Relaxed structures: Cu3AsSe4

In Cu3AsSe4, every As atom was replaced by Sb or Bi. Each began in the structure of Cu3AsSe4, and the atoms and the lattice relaxed within its symmetry.

Cu3AsSe4 (P-43m), relaxed in PBEsol (VASP):
{"group": "P-43m", "cell": {"a": 5.524}, "sites": [["As", "1a", 0, 0, 0], ["Cu", "3c", 0, 0.5, 0.5], ["Se", "4e", 0.2602, 0.2602, 0.2602]]}

Cu3SbSe4 (P-43m), relaxed in r2SCAN (our DFT code):
{"group": "P-43m", "cell": {"a": 5.658}, "sites": [["Cu", "3c", 0, 0.5, 0.5], ["Sb", "1a", 0, 0, 0], ["Se", "4e", 0.2671, 0.2671, 0.2671]]}

Cu3SbSe4 (P-43m), relaxed in PBEsol (VASP):
{"group": "P-43m", "cell": {"a": 5.621}, "sites": [["Cu", "3c", 0, 0.5, 0.5], ["Sb", "1a", 0, 0, 0], ["Se", "4e", 0.2697, 0.2697, 0.2697]]}

Cu3SbSe4 (P-43m), relaxed in LDA (our DFT code):
{"group": "P-43m", "cell": {"a": 5.555}, "sites": [["Cu", "3c", 0, 0.5, 0.5], ["Sb", "1a", 0, 0, 0], ["Se", "4e", 0.2706, 0.2706, 0.2706]]}

Cu3BiSe4 (P-43m), relaxed in PBEsol (VASP):
{"group": "P-43m", "cell": {"a": 5.678}, "sites": [["Bi", "1a", 0, 0, 0], ["Cu", "3c", 0, 0.5, 0.5], ["Se", "4e", 0.2767, 0.2767, 0.2767]]}

Cu3BiSe4 (P-43m), relaxed in LDA (our DFT code):
{"group": "P-43m", "cell": {"a": 5.61}, "sites": [["Bi", "1a", 0, 0, 0], ["Cu", "3c", 0, 0.5, 0.5], ["Se", "4e", 0.2777, 0.2777, 0.2777]]}

Cu3SbSe4 (P-43m), held on the lattice of Cu3AsSe4, relaxed in r2SCAN (our DFT code):
{"group": "P-43m", "cell": {"a": 5.556}, "sites": [["Cu", "3c", 0, 0.5, 0.5], ["Sb", "1a", 0, 0, 0], ["Se", "4e", 0.2678, 0.2678, 0.2678]]}

Cu3SbSe4 (P-43m), held on the lattice of Cu3AsSe4, relaxed in PBEsol (VASP):
{"group": "P-43m", "cell": {"a": 5.525}, "sites": [["Cu", "3c", 0, 0.5, 0.5], ["Sb", "1a", 0, 0, 0], ["Se", "4e", 0.2703, 0.2703, 0.2703]]}

Cu3SbSe4 (P-43m), held on the lattice of Cu3AsSe4, relaxed in LDA (our DFT code):
{"group": "P-43m", "cell": {"a": 5.459}, "sites": [["Cu", "3c", 0, 0.5, 0.5], ["Sb", "1a", 0, 0, 0], ["Se", "4e", 0.2711, 0.2711, 0.2711]]}
